Orthorhombic Cs2Tl3VO4 from first principles

The starting structure is that of Cs2Li3GaO4 (Ibam), with Ga replaced by V, and Li replaced by Tl.

VASP relaxed the atoms and the lattice in PBE+U, with PBE PAW potentials (O, V_pv, Cs_sv, Tl_d), a 520 eV cutoff, Gaussian smearing of 0.05 eV, U = 3.25 eV on V d and 4×4×4 k-points along the computed cell's own vectors. r2SCAN was run once at that geometry, with no U, from the same starting spins. The spins are collinear and spin–orbit coupling is left out, so no moment has an orbital part. An atom's moment is the part within a sphere round it, so the atoms' moments needn't add up to the cell's.

Computing times, on virtual CPUs of a shared server
Method | k-points | Work | Runs | Total CPU time
PBE+U (VASP) | 4×4×4 | 1 cell of 20 atoms, relaxed | 6 | 13 h
r2SCAN (VASP) | 4×4×4 | 1 cell of 20 atoms, fixed geometry | 1 | 5.1 h
A total includes any relaxation, mostly from another method's geometry, and further runs for band edges, spin states, other properties or references, whose cells and meshes can differ.

A machine-learned potential finds that the relaxed structure, once disturbed, distorts and gains about 95 meV per atom or more. The atoms moved far, or the cell changed much in shape, as it relaxed. So its bonds may not be those of the starting structure. In a metal, r2SCAN tends to overstate moments. The PBE+U formation energy is against the pure elements, each relaxed by the same method but with no U on V. It includes the fitted corrections of Wang et al. (2021) that the Materials Project uses: −0.687 eV for each O and −1.700 eV for each V. In a test on known compounds, such values lay typically 0.05 eV per atom from measured enthalpies, and over 0.18 in one case of ten. It doesn't show whether the crystal is stable against other compounds.

The crystal is orthorhombic, Ibam (No. 72), with a = 6.521 Å, b = 14.824 Å, c = 13.480 Å. These and the sites are of the conventional cell, and the computed one has 20 atoms.

Element | Site | Position | Spin moment in PBE+U (μB) | Spin moment in r2SCAN (μB)
O | 16k | 0.1526, 0.0681, 0.1736 | 0.00 | 0.00
V | 4a | 0, 0, 1/4 | 0.00 | 0.00
Cs | 8j | 0.3570, 0.3892, 0 | 0.00 | 0.00
Tl | 8g | 0, 0.2398, 1/4 | 0.00 | 0.00
Tl | 4b | 0, 1/2, 1/4 | 0.00 | 0.00

Property | Method and value
Net spin moment of the 20-atom cell | PBE+U gives 0.00 μB, r2SCAN gives 0.01 μB
Formation energy | PBE+U gives −1.435 eV/atom
Volume | PBE+U gives 32.58 Å³ per atom

In PBE+U the state given has no atom with a moment of 0.1 μB or more, and no gap or one of under 0.1 eV. Its spins started with sizes of 3 μB on V. The crystal was first relaxed from a start with parallel spins, and one other pattern of signs was then tried at that geometry. That ended with much the same moments as the first. An order that wasn't tried may lie lower. The relaxation kept the symmetry of the atoms and their starting spins. Any distortions of under 0.02 Å were then averaged out.